Relaxed structures: ZrS2Br2

The amount of Cl in a sheet of ZrS2Br2 was varied, by putting it in place of one Br atom in cells of 70, 40 and 10 atoms. In each cell the atoms and the in-plane lattice relaxed.

A sheet of ZrS2Br2, relaxed in r2SCAN+D3(BJ):
10
Lattice="-3.3843 -6.0337 0 6.7611 -0.0042 0 0 0 17.0319" pbc="T T F"
S 1.518 -3.019 6.531
Br -2.912 -5.524 6.906
Br 3.852 -0.512 6.906
S -0.121 -3.018 7.772
Zr 1.687 -4.723 8.516
Zr 1.689 -1.315 8.516
S 3.498 -3.02 9.259
Br -0.476 -5.526 10.126
Br 6.289 -0.514 10.126
S 1.859 -3.019 10.501

A sheet of ZrS2Br2, relaxed in HISS:
10
Lattice="-3.4025 -6.0307 0 6.7976 -0.0042 0 0 0 17.0319" pbc="T T F"
S 1.531 -3.017 6.552
Br -2.961 -5.547 6.917
Br 3.84 -0.486 6.917
S -0.092 -3.016 7.78
Zr 1.696 -4.716 8.516
Zr 1.699 -1.319 8.516
S 3.488 -3.019 9.252
Br -0.445 -5.549 10.115
Br 6.356 -0.487 10.115
S 1.864 -3.018 10.48

Cl substituting for Br in a sheet of ZrS2Br2, 3.57% Cl, relaxed in HSE06:
70
Lattice="13.6588 12.0734 0 -17.0448 6.034 0 0 0 17.0319" pbc="T T F"
S -12.086 9.045 6.529
S 1.563 9.04 6.547
S -5.263 9.055 6.543
S -1.842 15.087 6.545
S 4.969 15.092 6.537
S -1.862 3.012 6.56
S 8.372 9.071 6.558
Br -9.768 6.533 6.825
Br 0.454 0.491 6.924
Br -13.184 5.538 6.892
Br -6.375 5.538 6.915
Br 0.451 5.538 6.921
Br -2.964 6.519 6.924
Br 3.859 6.508 6.916
Br -9.772 11.593 6.907
Br -2.953 11.577 6.915
Br 3.875 11.582 6.921
Br 10.694 11.584 6.935
Br 0.456 12.541 6.906
Br -6.363 12.569 6.92
Br 7.285 12.586 6.937
S -3.495 3.014 7.798
S 3.34 2.998 7.784
S -0.073 9.046 7.781
S -6.903 9.062 7.772
S 6.738 9.069 7.794
S -3.472 15.095 7.789
S 3.319 15.095 7.753
Zr -1.697 1.314 8.536
Zr -8.562 4.746 8.491
Zr -1.701 4.718 8.53
Zr 5.131 4.705 8.513
Zr -11.886 7.33 8.487
Zr 1.717 7.342 8.524
Zr -5.12 7.352 8.516
Zr 1.722 10.746 8.518
Zr -5.105 10.756 8.519
Zr 8.534 10.768 8.537
Zr -8.515 13.394 8.523
Zr -1.685 13.381 8.515
Zr 5.115 13.406 8.525
Zr -1.664 16.788 8.516
S -10.099 9.046 9.216
S 0.123 15.071 9.243
S 0.095 3.018 9.27
S -6.777 3.051 9.28
S -3.32 9.045 9.259
S 3.515 9.043 9.258
S -6.722 15.091 9.272
Cl -10.632 5.604 9.924
Br 2.984 5.534 10.125
Br -3.857 5.555 10.129
Br -14.011 6.485 10.121
Br -7.288 6.536 10.111
Br -0.437 6.524 10.133
Br 6.382 6.515 10.122
Br -7.25 11.59 10.125
Br -0.432 11.571 10.118
Br 6.385 11.611 10.142
Br -3.84 12.561 10.121
Br 2.968 12.563 10.12
Br 9.813 12.561 10.144
Br -3.8 17.627 10.139
S -1.539 3.019 10.508
S -8.435 3.057 10.486
S -11.719 9.017 10.473
S 1.879 9.046 10.495
S -4.959 9.052 10.492
S 8.685 9.058 10.505
S -1.506 15.084 10.488

Cl substituting for Br in a sheet of ZrS2Br2, 3.57% Cl, relaxed in PBEsol:
70
Lattice="13.3818 11.9714 0 -16.6863 5.9686 0 0 0 17.0319" pbc="T T F"
S -11.847 8.959 6.529
S -5.17 8.966 6.543
S 1.519 8.957 6.543
S -1.812 14.947 6.54
S 4.853 14.956 6.539
S -1.839 2.983 6.557
S 8.185 8.993 6.555
Br -9.541 6.486 6.839
Br 0.464 0.508 6.925
Br -12.884 5.458 6.897
Br -6.216 5.46 6.923
Br 0.463 5.468 6.925
Br -2.88 6.479 6.921
Br 3.805 6.475 6.913
Br -2.866 11.449 6.918
Br -9.541 11.462 6.911
Br 3.823 11.458 6.925
Br 10.499 11.464 6.936
Br 0.475 12.449 6.904
Br -6.202 12.473 6.92
Br 7.161 12.498 6.941
S -3.47 2.987 7.82
S 3.222 2.979 7.808
S -6.807 8.975 7.799
S -0.116 8.964 7.801
S 6.552 8.993 7.817
S -3.44 14.957 7.807
S 3.206 14.959 7.781
Zr -1.661 1.297 8.534
Zr -8.38 4.698 8.495
Zr -1.663 4.679 8.529
Zr 5.027 4.674 8.513
Zr -11.637 7.256 8.488
Zr -5.009 7.276 8.519
Zr 1.688 7.271 8.522
Zr -4.994 10.659 8.519
Zr 1.692 10.653 8.516
Zr 8.364 10.678 8.536
Zr -8.33 13.263 8.523
Zr -1.641 13.254 8.513
Zr 5.015 13.281 8.527
Zr -1.618 16.637 8.515
S 0.145 2.99 9.246
S -9.835 8.958 9.195
S -3.196 8.96 9.238
S 3.499 8.962 9.234
S -6.521 14.948 9.249
S 0.182 14.93 9.22
S -6.585 3.015 9.261
Cl -10.42 5.534 9.925
Br -3.793 5.477 10.129
Br 2.903 5.46 10.123
Br -13.733 6.437 10.118
Br -7.153 6.489 10.108
Br -0.442 6.485 10.126
Br 6.233 6.483 10.117
Br -0.437 11.443 10.117
Br -7.114 11.457 10.124
Br 6.241 11.486 10.138
Br -3.771 12.466 10.116
Br 2.892 12.468 10.117
Br 9.597 12.473 10.139
Br -3.731 17.44 10.133
S -8.24 3.02 10.492
S -1.488 2.991 10.507
S -11.455 8.931 10.474
S -4.832 8.968 10.494
S 1.865 8.966 10.494
S 8.529 8.982 10.506
S -1.446 14.946 10.488

Cl substituting for Br in a sheet of ZrS2Br2, 3.57% Cl, relaxed in r2SCAN:
70
Lattice="13.6265 12.1182 0 -17.0029 6.0547 0 0 0 17.0319" pbc="T T F"
S -12.063 9.081 6.518
S -5.255 9.086 6.533
S 1.555 9.073 6.536
S 8.347 9.105 6.548
S -1.841 15.141 6.533
S 4.951 15.145 6.527
S -1.864 3.023 6.55
Br -9.721 6.567 6.829
Br 0.476 0.507 6.923
Br -13.125 5.541 6.888
Br -6.33 5.542 6.913
Br 0.474 5.543 6.92
Br 3.877 6.549 6.911
Br -2.932 6.556 6.918
Br -9.723 11.621 6.903
Br -2.92 11.605 6.911
Br 3.892 11.609 6.917
Br 10.694 11.612 6.931
Br -6.321 12.63 6.916
Br 0.482 12.602 6.902
Br 7.292 12.646 6.938
S 3.294 15.149 7.745
S -3.503 3.026 7.792
S 3.314 3.015 7.777
S -6.902 9.094 7.765
S -0.088 9.077 7.773
S 6.705 9.103 7.787
S -3.478 15.149 7.779
Zr -1.694 1.317 8.536
Zr -1.697 4.737 8.531
Zr 5.119 4.727 8.513
Zr -8.539 4.761 8.49
Zr -11.86 7.357 8.484
Zr -5.107 7.376 8.518
Zr 1.715 7.366 8.523
Zr -5.092 10.797 8.519
Zr 1.718 10.787 8.517
Zr 8.516 10.809 8.537
Zr -8.493 13.441 8.523
Zr -1.679 13.429 8.515
Zr 5.102 13.452 8.526
Zr -1.658 16.85 8.516
S -10.061 9.079 9.223
S 0.111 3.029 9.279
S -6.745 3.059 9.29
S -3.295 9.079 9.268
S 3.524 9.077 9.266
S -6.688 15.145 9.281
S 0.142 15.126 9.253
Cl -10.625 5.614 9.918
Br 2.951 5.536 10.128
Br -3.874 5.557 10.133
Br -14.001 6.523 10.125
Br -7.298 6.572 10.112
Br -0.459 6.561 10.134
Br 6.343 6.554 10.124
Br -7.257 11.615 10.128
Br -0.455 11.599 10.122
Br 6.347 11.638 10.143
Br -3.852 12.621 10.125
Br 2.936 12.621 10.124
Br 9.764 12.622 10.148
Br -3.815 17.675 10.14
S -1.53 3.03 10.519
S -8.41 3.066 10.498
S -11.687 9.049 10.482
S -4.94 9.086 10.502
S 1.882 9.079 10.504
S 8.671 9.091 10.516
S -1.494 15.139 10.499

Cl substituting for Br in a sheet of ZrS2Br2, 3.57% Cl, relaxed in HISS:
70
Lattice="13.5837 12.0616 0 -16.9466 6.0231 0 0 0 17.0319" pbc="T T F"
S -12.022 9.036 6.54
S 4.933 15.075 6.544
S -1.86 3.009 6.57
S -5.241 9.042 6.555
S 1.549 9.029 6.557
S 8.318 9.063 6.568
S -1.837 15.069 6.553
Br -9.711 6.518 6.837
Br 0.452 0.488 6.933
Br -13.106 5.531 6.899
Br -6.335 5.536 6.919
Br 0.446 5.536 6.927
Br -2.946 6.507 6.928
Br 3.842 6.502 6.922
Br -9.715 11.583 6.912
Br -2.936 11.569 6.92
Br 3.855 11.574 6.927
Br 10.634 11.577 6.94
Br 0.459 12.526 6.913
Br -6.323 12.553 6.926
Br 7.247 12.57 6.946
S -3.481 3.009 7.799
S 3.317 2.998 7.787
S -6.869 9.048 7.775
S -0.075 9.033 7.782
S 6.695 9.06 7.794
S -3.454 15.075 7.787
S 3.296 15.077 7.751
Zr -1.687 1.315 8.536
Zr -8.509 4.732 8.488
Zr -1.691 4.709 8.531
Zr 5.104 4.7 8.513
Zr -11.818 7.324 8.486
Zr -5.09 7.343 8.518
Zr 1.71 7.334 8.524
Zr -5.075 10.74 8.519
Zr 1.714 10.73 8.518
Zr 8.489 10.753 8.537
Zr -8.464 13.379 8.523
Zr -1.672 13.368 8.516
Zr 5.088 13.395 8.526
Zr -1.649 16.764 8.518
S -10.036 9.033 9.215
S 0.133 15.053 9.246
S -6.731 3.046 9.281
S 0.101 3.015 9.271
S -3.295 9.035 9.258
S 3.503 9.034 9.257
S -6.675 15.071 9.272
Cl -10.564 5.6 9.914
Br -3.837 5.545 10.122
Br 2.966 5.524 10.118
Br -13.923 6.465 10.119
Br -7.253 6.522 10.102
Br -0.43 6.512 10.126
Br 6.348 6.506 10.115
Br -7.21 11.573 10.116
Br -0.428 11.559 10.111
Br 6.351 11.6 10.133
Br -3.813 12.541 10.117
Br 2.954 12.543 10.113
Br 9.76 12.543 10.138
Br -3.775 17.606 10.131
S -1.522 3.014 10.498
S -8.377 3.053 10.478
S -11.645 9.004 10.462
S -4.922 9.04 10.481
S 1.879 9.035 10.484
S 8.645 9.047 10.495
S -1.485 15.065 10.48

Cl substituting for Br in a sheet of ZrS2Br2, 6.25% Cl, relaxed in HSE06:
40
Lattice="-6.8355 -12.077 0 13.618 0.0129 0 0 0 17.0319" pbc="T T F"
S -1.897 -9.05 6.548
S 4.933 -9.057 6.547
S 1.535 -3.015 6.548
S 8.333 -3.01 6.548
Br 0.428 -11.568 6.849
Br -6.386 -11.592 6.921
Br 0.419 -6.52 6.913
Br 7.242 -6.52 6.928
Br 3.831 -5.556 6.908
Br -2.977 -5.535 6.942
Br 3.854 -0.488 6.906
Br 10.658 -0.494 6.925
S -3.513 -9.064 7.808
S 3.294 -9.052 7.777
S -0.094 -3.01 7.792
S 6.687 -3.008 7.769
Zr -1.693 -10.769 8.503
Zr 5.08 -10.758 8.523
Zr -1.719 -7.356 8.529
Zr 5.09 -7.354 8.522
Zr 1.692 -4.723 8.518
Zr 8.483 -4.7 8.535
Zr 1.715 -1.317 8.523
Zr 8.471 -1.286 8.502
S 0.092 -9.052 9.233
S 6.878 -9.058 9.265
S 3.501 -3.033 9.251
S 10.253 -2.983 9.287
Cl 6.406 -0.419 9.932
Br -3.812 -11.625 10.134
Br 2.914 -11.576 10.119
Br 2.942 -6.531 10.123
Br 9.754 -6.508 10.14
Br -0.456 -5.546 10.127
Br 6.339 -5.544 10.13
Br 13.19 -0.471 10.135
S -1.527 -9.08 10.49
S 5.24 -9.057 10.497
S 1.872 -3.022 10.494
S 8.599 -2.976 10.497

Cl substituting for Br in a sheet of ZrS2Br2, 6.25% Cl, relaxed in PBEsol:
40
Lattice="-6.7002 -11.9523 0 13.35 0.0118 0 0 0 17.0319" pbc="T T F"
S -1.879 -8.956 6.545
S 4.816 -8.967 6.545
S 1.488 -2.984 6.544
S 8.146 -2.979 6.549
Br -6.24 -11.451 6.923
Br 0.441 -11.428 6.855
Br 0.43 -6.471 6.912
Br 7.119 -6.475 6.93
Br -2.9 -5.455 6.942
Br 3.775 -5.481 6.909
Br 3.799 -0.503 6.907
Br 10.467 -0.514 6.93
S -3.494 -8.97 7.827
S 3.178 -8.961 7.799
S -0.14 -2.977 7.81
S 6.501 -2.978 7.794
Zr -1.658 -10.659 8.503
Zr 4.98 -10.652 8.524
Zr -1.686 -7.275 8.527
Zr 4.989 -7.277 8.521
Zr 1.66 -4.677 8.516
Zr 8.314 -4.657 8.535
Zr 1.683 -1.299 8.522
Zr 8.302 -1.27 8.506
S 0.141 -8.955 9.211
S 6.794 -8.965 9.245
S 3.485 -3.003 9.227
S 10.1 -2.954 9.268
Cl 6.265 -0.429 9.936
Br -3.753 -11.484 10.131
Br 2.842 -11.441 10.119
Br 2.863 -6.485 10.12
Br 9.543 -6.462 10.136
Br -0.466 -5.466 10.122
Br 6.194 -5.47 10.128
Br 12.914 -0.488 10.133
S -1.478 -8.984 10.49
S 5.156 -8.965 10.499
S 1.857 -2.991 10.494
S 8.447 -2.95 10.502

Cl substituting for Br in a sheet of ZrS2Br2, 6.25% Cl, relaxed in r2SCAN:
40
Lattice="-6.8226 -12.1161 0 13.5931 0.0124 0 0 0 17.0319" pbc="T T F"
S -1.898 -9.078 6.536
S 4.921 -9.088 6.536
S 1.53 -3.026 6.537
S 8.313 -3.02 6.538
Br 0.452 -11.592 6.845
Br -6.349 -11.616 6.919
Br 0.444 -6.554 6.909
Br 7.254 -6.555 6.925
Br 3.849 -5.561 6.905
Br -2.947 -5.538 6.939
Br 3.872 -0.503 6.902
Br 10.663 -0.511 6.922
S -3.522 -9.092 7.797
S 3.273 -9.082 7.768
S -0.107 -3.02 7.783
S 6.658 -3.018 7.76
Zr -1.69 -10.804 8.501
Zr 5.071 -10.795 8.523
Zr -1.716 -7.378 8.529
Zr 5.081 -7.378 8.522
Zr 1.69 -4.739 8.519
Zr 8.467 -4.717 8.536
Zr 1.712 -1.32 8.523
Zr 8.454 -1.289 8.502
S 0.106 -9.081 9.241
S 6.881 -9.088 9.275
S 3.511 -3.042 9.26
S 10.248 -2.993 9.297
Cl 6.37 -0.432 9.933
Br -3.829 -11.648 10.137
Br 2.883 -11.6 10.122
Br 2.913 -6.566 10.127
Br 9.713 -6.542 10.144
Br -0.479 -5.551 10.131
Br 6.304 -5.551 10.133
Br 13.14 -0.487 10.139
S -1.521 -9.111 10.5
S 5.235 -9.087 10.508
S 1.874 -3.032 10.505
S 8.585 -2.986 10.509

Cl substituting for Br in a sheet of ZrS2Br2, 6.25% Cl, relaxed in HISS:
40
Lattice="-6.8019 -12.0576 0 13.5497 0.0135 0 0 0 17.0319" pbc="T T F"
S -1.895 -9.036 6.557
S 4.901 -9.042 6.557
S 1.52 -3.01 6.558
S 8.283 -3.004 6.558
Br -6.353 -11.576 6.927
Br 0.426 -11.552 6.854
Br 0.417 -6.506 6.917
Br 7.206 -6.505 6.932
Br 3.812 -5.551 6.913
Br -2.962 -5.53 6.946
Br 3.837 -0.485 6.912
Br 10.606 -0.489 6.93
S -3.501 -9.05 7.808
S 3.272 -9.037 7.778
S -0.098 -3.004 7.792
S 6.648 -3.001 7.77
Zr -1.685 -10.748 8.503
Zr 5.055 -10.736 8.523
Zr -1.712 -7.347 8.529
Zr 5.064 -7.344 8.522
Zr 1.682 -4.712 8.518
Zr 8.439 -4.688 8.535
Zr 1.707 -1.318 8.523
Zr 8.429 -1.286 8.502
S 0.096 -9.037 9.232
S 3.488 -3.029 9.25
S 6.848 -9.042 9.264
S 10.207 -2.979 9.286
Cl 6.374 -0.414 9.928
Br -3.792 -11.611 10.13
Br 2.898 -11.56 10.114
Br 2.925 -6.517 10.118
Br 9.703 -6.494 10.135
Br -0.456 -5.541 10.122
Br 6.305 -5.537 10.125
Br 13.124 -0.465 10.131
S -1.513 -9.065 10.48
S 5.221 -9.041 10.487
S 1.87 -3.018 10.485
S 8.563 -2.97 10.488

Cl substituting for Br in a sheet of ZrS2Br2, 25% Cl, relaxed in HSE06:
10
Lattice="-3.4125 -6.0333 0 6.7443 0.0366 0 0 0 17.0319" pbc="T T F"
S 1.484 -3.004 6.564
Br -2.958 -5.53 6.882
Br 3.818 -0.487 6.932
S -0.143 -3.007 7.809
Zr 1.667 -4.707 8.532
Zr 1.654 -1.294 8.529
S 3.444 -2.994 9.277
Cl 6.346 -0.391 9.973
Br -0.458 -5.565 10.152
S 1.806 -3.005 10.51

Cl substituting for Br in a sheet of ZrS2Br2, 25% Cl, relaxed in PBEsol:
10
Lattice="-3.3428 -5.9724 0 6.6106 0.0339 0 0 0 17.0319" pbc="T T F"
S 1.433 -2.974 6.562
Br -2.878 -5.453 6.884
Br 3.761 -0.505 6.934
S -0.192 -2.979 7.832
Zr 1.634 -4.664 8.53
Zr 1.619 -1.278 8.528
S 3.427 -2.964 9.254
Cl 6.206 -0.404 9.974
Br -0.462 -5.493 10.151
S 1.791 -2.978 10.51

Cl substituting for Br in a sheet of ZrS2Br2, 25% Cl, relaxed in r2SCAN:
10
Lattice="-3.4042 -6.054 0 6.7295 0.0357 0 0 0 17.0319" pbc="T T F"
S 1.477 -3.014 6.553
Br -2.926 -5.534 6.88
Br 3.835 -0.503 6.929
S -0.158 -3.018 7.8
Zr 1.663 -4.725 8.531
Zr 1.65 -1.298 8.528
S 3.452 -3.004 9.287
Cl 6.309 -0.405 9.975
Br -0.48 -5.573 10.156
S 1.805 -3.017 10.52

Cl substituting for Br in a sheet of ZrS2Br2, 25% Cl, relaxed in r2SCAN+D3(BJ):
10
Lattice="-3.3742 -6.0283 0 6.6739 0.0336 0 0 0 17.0319" pbc="T T F"
S 1.457 -3.003 6.552
Br -2.89 -5.502 6.878
Br 3.812 -0.51 6.925
S -0.175 -3.006 7.802
Zr 1.651 -4.706 8.531
Zr 1.637 -1.293 8.528
S 3.443 -2.991 9.286
Cl 6.248 -0.414 9.977
Br -0.482 -5.544 10.16
S 1.797 -3.006 10.521

Cl substituting for Br in a sheet of ZrS2Br2, 25% Cl, relaxed in HISS:
10
Lattice="-3.3959 -6.0246 0 6.7093 0.0377 0 0 0 17.0319" pbc="T T F"
S 1.468 -2.998 6.573
Br -2.943 -5.525 6.887
Br 3.8 -0.483 6.937
S -0.148 -3.001 7.809
Zr 1.656 -4.696 8.532
Zr 1.645 -1.295 8.528
S 3.431 -2.99 9.276
Cl 6.313 -0.385 9.969
Br -0.458 -5.561 10.148
S 1.803 -2.999 10.5
